Relaxed structures: Mg3ZnO4

Shear strain was applied to Mg3ZnO4 between [001] and [110]. The strain is the decrease of the right angle between them, in hundredths of a radian. Only the atoms relaxed in the strained cells.

Mg3ZnO4 (Pm-3m), +1.2% shear strain between [001] and [110], relaxed in PBE (VASP):
{"group": "C2/m", "cell": {"a": 6.043, "b": 6.042, "c": 4.273, "beta": 90.69}, "sites": [["Mg", "2b", 0, 0.5, 0], ["Mg", "4f", 0.25, 0.25, 0.5], ["O", "2c", 0, 0, 0.5], ["O", "2d", 0, 0.5, 0.5], ["O", "4e", 0.25, 0.25, 0], ["Zn", "2a", 0, 0, 0]]}

Mg3ZnO4 (Pm-3m), +2.4% shear strain between [001] and [110], relaxed in PBE (VASP):
{"group": "C2/m", "cell": {"a": 6.043, "b": 6.042, "c": 4.273, "beta": 91.38}, "sites": [["Mg", "2b", 0, 0.5, 0], ["Mg", "4f", 0.25, 0.25, 0.5], ["O", "2c", 0, 0, 0.5], ["O", "2d", 0, 0.5, 0.5], ["O", "4e", 0.25, 0.25, 0], ["Zn", "2a", 0, 0, 0]]}

Mg3ZnO4 (Pm-3m), +3.6% shear strain between [001] and [110], relaxed in PBE (VASP):
{"group": "C2/m", "cell": {"a": 6.043, "b": 6.042, "c": 4.273, "beta": 92.06}, "sites": [["Mg", "2b", 0, 0.5, 0], ["Mg", "4f", 0.25, 0.25, 0.5], ["O", "2c", 0, 0, 0.5], ["O", "2d", 0, 0.5, 0.5], ["O", "4e", 0.25, 0.25, 0], ["Zn", "2a", 0, 0, 0]]}
